Relaxed structures: KRbAl2Ge2O8

Biaxial strain was applied to KRbAl2Ge2O8 in the (0001) plane. Positive strain is tensile. The atoms and the rest of the lattice relaxed, so that the only stress is the imposed one.

KRbAl2Ge2O8 (P3), relaxed in PBE (GPAW):
{"group": "P3", "cell": {"a": 5.374, "c": 9.206}, "sites": [["Al", "1b", "1/3", "2/3", 0.0498], ["Al", "1c", "2/3", "1/3", 0.5508], ["Ge", "1b", "1/3", "2/3", 0.4345], ["Ge", "1c", "2/3", "1/3", 0.9334], ["K", "1a", 0, 0, 0.7396], ["O", "1b", "1/3", "2/3", 0.2418], ["O", "1c", "2/3", "1/3", 0.7415], ["O", "3d", 0.0003, 0.3735, 0.4929], ["O", "3d", 0.0008, 0.6269, 0.9903], ["Rb", "1a", 0, 0, 0.2402]]}

KRbAl2Ge2O8 (P3), relaxed in PBEsol (VASP):
{"group": "P3", "cell": {"a": 5.3, "c": 9.138}, "sites": [["Al", "1b", "1/3", "2/3", 0.0499], ["Al", "1c", "2/3", "1/3", 0.5508], ["Ge", "1b", "1/3", "2/3", 0.4347], ["Ge", "1c", "2/3", "1/3", 0.9336], ["K", "1a", 0, 0, 0.7395], ["O", "1b", "1/3", "2/3", 0.2411], ["O", "1c", "2/3", "1/3", 0.7409], ["O", "3d", 0.0025, 0.6343, 0.9905], ["O", "3d", 0.3675, 0.0014, 0.493], ["Rb", "1a", 0, 0, 0.2402]]}

KRbAl2Ge2O8 (P3), +1% biaxial strain in the (0001) plane, relaxed in PBE (GPAW):
{"group": "P3", "cell": {"a": 5.428, "c": 9.173}, "sites": [["Al", "1b", "1/3", "2/3", 0.0493], ["Al", "1c", "2/3", "1/3", 0.5501], ["Ge", "1b", "1/3", "2/3", 0.4349], ["Ge", "1c", "2/3", "1/3", 0.9339], ["K", "1a", 0, 0, 0.7394], ["O", "1b", "1/3", "2/3", 0.2417], ["O", "1c", "2/3", "1/3", 0.7415], ["O", "3d", 0.0005, 0.6212, 0.9905], ["O", "3d", 0.0005, 0.379, 0.4929], ["Rb", "1a", 0, 0, 0.24]]}

KRbAl2Ge2O8 (P3), +1% biaxial strain in the (0001) plane, relaxed in PBEsol (VASP):
{"group": "P3", "cell": {"a": 5.352, "c": 9.104}, "sites": [["Al", "1b", "1/3", "2/3", 0.0494], ["Al", "1c", "2/3", "1/3", 0.5502], ["Ge", "1b", "1/3", "2/3", 0.4352], ["Ge", "1c", "2/3", "1/3", 0.9342], ["K", "1a", 0, 0, 0.7392], ["O", "1b", "1/3", "2/3", 0.2411], ["O", "1c", "2/3", "1/3", 0.7409], ["O", "3d", 0.0022, 0.6288, 0.9907], ["O", "3d", 0.3727, 0.0012, 0.493], ["Rb", "1a", 0, 0, 0.24]]}

KRbAl2Ge2O8 (P3), +1% biaxial strain in the (0001) plane, relaxed in r2SCAN (VASP):
{"group": "P3", "cell": {"a": 5.352, "c": 9.075}, "sites": [["Al", "1b", "1/3", "2/3", 0.0495], ["Al", "1c", "2/3", "1/3", 0.5504], ["Ge", "1b", "1/3", "2/3", 0.4347], ["Ge", "1c", "2/3", "1/3", 0.9337], ["K", "1a", 0, 0, 0.7393], ["O", "1b", "1/3", "2/3", 0.2412], ["O", "1c", "2/3", "1/3", 0.741], ["O", "3d", 0.0015, 0.6231, 0.9906], ["O", "3d", 0.3778, 0.0005, 0.4931], ["Rb", "1a", 0, 0, 0.2401]]}

KRbAl2Ge2O8 (P3), +2% biaxial strain in the (0001) plane, relaxed in PBE (GPAW):
{"group": "P3", "cell": {"a": 5.482, "c": 9.142}, "sites": [["Al", "1b", "1/3", "2/3", 0.0488], ["Al", "1c", "2/3", "1/3", 0.5496], ["Ge", "1b", "1/3", "2/3", 0.4354], ["Ge", "1c", "2/3", "1/3", 0.9344], ["K", "1a", 0, 0, 0.7389], ["O", "1b", "1/3", "2/3", 0.2417], ["O", "1c", "2/3", "1/3", 0.7415], ["O", "3d", 0.0002, 0.6154, 0.9907], ["O", "3d", 0.0007, 0.3848, 0.493], ["Rb", "1a", 0, 0, 0.2398]]}

KRbAl2Ge2O8 (P3), +2% biaxial strain in the (0001) plane, relaxed in PBEsol (VASP):
{"group": "P3", "cell": {"a": 5.405, "c": 9.073}, "sites": [["Al", "1b", "1/3", "2/3", 0.0489], ["Al", "1c", "2/3", "1/3", 0.5496], ["Ge", "1b", "1/3", "2/3", 0.4356], ["Ge", "1c", "2/3", "1/3", 0.9348], ["K", "1a", 0, 0, 0.7387], ["O", "1b", "1/3", "2/3", 0.2411], ["O", "1c", "2/3", "1/3", 0.7409], ["O", "3d", 0.0019, 0.623, 0.9909], ["O", "3d", 0.3783, 0.001, 0.493], ["Rb", "1a", 0, 0, 0.2397]]}

KRbAl2Ge2O8 (P3), +2% biaxial strain in the (0001) plane, relaxed in r2SCAN (VASP):
{"group": "P3", "cell": {"a": 5.405, "c": 9.043}, "sites": [["Al", "1b", "1/3", "2/3", 0.049], ["Al", "1c", "2/3", "1/3", 0.5497], ["Ge", "1b", "1/3", "2/3", 0.4352], ["Ge", "1c", "2/3", "1/3", 0.9343], ["K", "1a", 0, 0, 0.7391], ["O", "1b", "1/3", "2/3", 0.2412], ["O", "1c", "2/3", "1/3", 0.741], ["O", "3d", 0.0012, 0.6172, 0.9909], ["O", "3d", 0.3834, 0.0004, 0.493], ["Rb", "1a", 0, 0, 0.24]]}

KRbAl2Ge2O8 (P3), +3% biaxial strain in the (0001) plane, relaxed in PBE (GPAW):
{"group": "P3", "cell": {"a": 5.535, "c": 9.112}, "sites": [["Al", "1b", "1/3", "2/3", 0.0483], ["Al", "1c", "2/3", "1/3", 0.5491], ["Ge", "1b", "1/3", "2/3", 0.4358], ["Ge", "1c", "2/3", "1/3", 0.935], ["K", "1a", 0, 0, 0.7382], ["O", "1b", "1/3", "2/3", 0.2417], ["O", "1c", "2/3", "1/3", 0.7415], ["O", "3d", 0.0008, 0.3907, 0.493], ["O", "3d", 0.3906, 0.3905, 0.991], ["Rb", "1a", 0, 0, 0.2393]]}

KRbAl2Ge2O8 (P3), +3% biaxial strain in the (0001) plane, relaxed in PBEsol (VASP):
{"group": "P3", "cell": {"a": 5.458, "c": 9.043}, "sites": [["Al", "1b", "1/3", "2/3", 0.0484], ["Al", "1c", "2/3", "1/3", 0.549], ["Ge", "1b", "1/3", "2/3", 0.4361], ["Ge", "1c", "2/3", "1/3", 0.9353], ["K", "1a", 0, 0, 0.7381], ["O", "1b", "1/3", "2/3", 0.2411], ["O", "1c", "2/3", "1/3", 0.7409], ["O", "3d", 0.0016, 0.6171, 0.9912], ["O", "3d", 0.3838, 0.0008, 0.4931], ["Rb", "1a", 0, 0, 0.2394]]}

KRbAl2Ge2O8 (P3), +3% biaxial strain in the (0001) plane, relaxed in r2SCAN (VASP):
{"group": "P3", "cell": {"a": 5.458, "c": 9.013}, "sites": [["Al", "1b", "1/3", "2/3", 0.0485], ["Al", "1c", "2/3", "1/3", 0.5492], ["Ge", "1b", "1/3", "2/3", 0.4356], ["Ge", "1c", "2/3", "1/3", 0.9348], ["K", "1a", 0, 0, 0.7386], ["O", "1b", "1/3", "2/3", 0.2412], ["O", "1c", "2/3", "1/3", 0.741], ["O", "3d", 0.001, 0.6112, 0.9911], ["O", "3d", 0.3892, 0.0002, 0.4931], ["Rb", "1a", 0, 0, 0.2396]]}

KRbAl2Ge2O8 (P3), +3% biaxial strain in the (0001) plane, other dimensions held, relaxed in PBE (GPAW):
{"group": "P3", "cell": {"a": 5.535, "c": 9.206}, "sites": [["Al", "1b", "1/3", "2/3", 0.0494], ["Al", "1c", "2/3", "1/3", 0.5501], ["Ge", "1b", "1/3", "2/3", 0.4348], ["Ge", "1c", "2/3", "1/3", 0.934], ["K", "1a", 0, 0, 0.7382], ["O", "1b", "1/3", "2/3", 0.2419], ["O", "1c", "2/3", "1/3", 0.7417], ["O", "3d", 0.0008, 0.3924, 0.4929], ["O", "3d", 0.3923, 0.3923, 0.991], ["Rb", "1a", 0, 0, 0.2393]]}

KRbAl2Ge2O8 (P3), +3% biaxial strain in the (0001) plane, other dimensions held, relaxed in PBEsol (VASP):
{"group": "P3", "cell": {"a": 5.458, "c": 9.137}, "sites": [["Al", "1b", "1/3", "2/3", 0.0495], ["Al", "1c", "2/3", "1/3", 0.5501], ["Ge", "1b", "1/3", "2/3", 0.4351], ["Ge", "1c", "2/3", "1/3", 0.9344], ["K", "1a", 0, 0, 0.7378], ["O", "1b", "1/3", "2/3", 0.2413], ["O", "1c", "2/3", "1/3", 0.7411], ["O", "3d", 0.0016, 0.6154, 0.9913], ["O", "3d", 0.3856, 0.0008, 0.493], ["Rb", "1a", 0, 0, 0.2392]]}

KRbAl2Ge2O8 (P3), +3% biaxial strain in the (0001) plane, other dimensions held, relaxed in r2SCAN (VASP):
{"group": "P3", "cell": {"a": 5.458, "c": 9.108}, "sites": [["Al", "1b", "1/3", "2/3", 0.0496], ["Al", "1c", "2/3", "1/3", 0.5503], ["Ge", "1b", "1/3", "2/3", 0.4346], ["Ge", "1c", "2/3", "1/3", 0.9338], ["K", "1a", 0, 0, 0.7383], ["O", "1b", "1/3", "2/3", 0.2414], ["O", "1c", "2/3", "1/3", 0.7412], ["O", "3d", 0.0009, 0.6093, 0.9912], ["O", "3d", 0.391, 0.0002, 0.493], ["Rb", "1a", 0, 0, 0.2395]]}
